Monoclinic Cd4Zn6SeS3Te6 from first principles

This crystal was derived from Cd2Zn3S2Te3 (R3m; itself made from ZnTe by substitution) by replacing 25% of the S by Se in an ordered pattern.

Structure relaxed by r2SCAN in the program VASP. Also run on that structure: the hybrid HSE06 (VASP).

Computing times, on virtual CPUs of a shared Intel Xeon server
Method | k-points | One run
r2SCAN (VASP) | 5×3×5 | not given
r2SCAN (GPAW) | 5×3×5 | 44 min on 8 CPUs
HSE06 (VASP) | 3×2×3 | not given
One run is the wall time to compute the 20-atom cell from scratch, at fixed geometry with those k-points, plus any analysis of its bands, orbitals and charges, which differs between methods.

Spin-orbit coupling is left out of the properties listed below, though the crystal holds Te. The formation energy's elemental references include the S8 molecule.

The crystal is monoclinic, Cm (No. 8), with a = 35.072 Å, b = 4.271 Å, c = 7.388 Å, β = 94.1°. Its sites are Se 2a (0.3216, 0, 0.774); S 2a (0.8213, 0, 0.273), 2a (0.2249, 0, 0.076), 2a (0.7245, 0, 0.573); Zn 2a (0.3396, 0, 0.436), 2a (0.8397, 0, 0.957), 2a (0.1583, 0, 0.054), 2a (0.6581, 0, 0.553), 2a (0.0565, 0, 0.354), 2a (0.5567, 0, 0.853); Cd 2a (0.4510, 0, 0.149), 2a (0.9496, 0, 0.649), 2a (0.2460, 0, 0.748), 2a (0.7479, 0, 0.249); Te 2a (0.4147, 0, 0.468), 2a (0.9151, 0, 0.973), 2a (0.1317, 0, 0.378), 2a (0.6321, 0, 0.878), 2a (0.0299, 0, 0.678), 2a (0.5308, 0, 0.178).

Property | r2SCAN | HSE06
Band gap (eV) | 0.54 | 0.99
Formation energy (eV/atom) | −0.626 | n/a
Volume per atom (Å³) | 27.60 | n/a
Harmonic-mean electron mass (m_e) | 0.124 | n/a

In r2SCAN the gap is direct in this ordered cell; the valence edge is mainly Te p. PBEsol in the program VASP disagrees on the band gap, giving 0.08 eV.

At 0 K, the machine-learned potential PET-MAD-S 1.6+D3(BJ) finds no imaginary vibration at the zone centre. Its r2SCAN energy of mixing from Cd2Zn3S2Te3 and Cd2Zn3Se2Te3 in the R3m structure is −5 meV/atom.